Relaxed structures: Pt4AuCu

Films of Pt4AuCu were cut with (110) or (101) faces. Each has the bulk's composition, and bare surfaces. The in-plane lattice was held at the bulk's, and all atoms relaxed.

The (101) surface of Pt4AuCu (P4/mmm), 10.7 Å film, relaxed in r2SCAN:
24
Lattice="12.0705 0 0 0 2.7711 0 0 0 22.938" pbc="T T F"
Pt 1.159 1.386 6.646
Pt 7.393 0 6.851
Au 5.045 1.386 7.01
Cu 11.208 0 7.471
Pt 2.953 0 8.145
Pt 9.232 1.386 8.324
Pt 0.707 1.386 9.208
Pt 7.034 0 9.388
Au 4.679 1.386 10.023
Cu 10.694 0 10.077
Pt 2.397 0 10.968
Pt 8.739 1.386 11.147
Pt 0.093 1.386 11.791
Pt 6.435 0 11.97
Cu 10.209 0 12.862
Au 4.153 1.386 12.915
Pt 1.798 0 13.55
Pt 8.125 1.386 13.73
Pt 11.67 1.386 14.614
Pt 5.879 0 14.793
Cu 9.694 0 15.467
Au 3.787 1.386 15.928
Pt 1.439 0 16.087
Pt 7.673 1.386 16.292

The (101) surface of Pt4AuCu (P4/mmm), 10.7 Å film, relaxed in PBEsol:
24
Lattice="11.9249 0 0 0 2.7624 0 0 0 22.938" pbc="T T F"
Pt 1.212 1.381 6.674
Pt 7.387 0 6.827
Au 5.066 1.381 7.122
Cu 11.13 0 7.498
Pt 2.956 0 8.196
Pt 9.164 1.381 8.346
Pt 0.736 1.381 9.237
Pt 6.965 0 9.358
Au 4.642 1.381 10.049
Cu 10.593 0 10.097
Pt 2.379 0 10.994
Pt 8.625 1.381 11.12
Pt 0.101 1.381 11.819
Pt 6.347 0 11.944
Cu 10.057 0 12.841
Au 4.084 1.381 12.889
Pt 1.76 0 13.58
Pt 7.99 1.381 13.701
Pt 11.486 1.381 14.592
Pt 5.769 0 14.742
Cu 9.52 0 15.44
Au 3.66 1.381 15.816
Pt 1.338 0 16.111
Pt 7.513 1.381 16.264
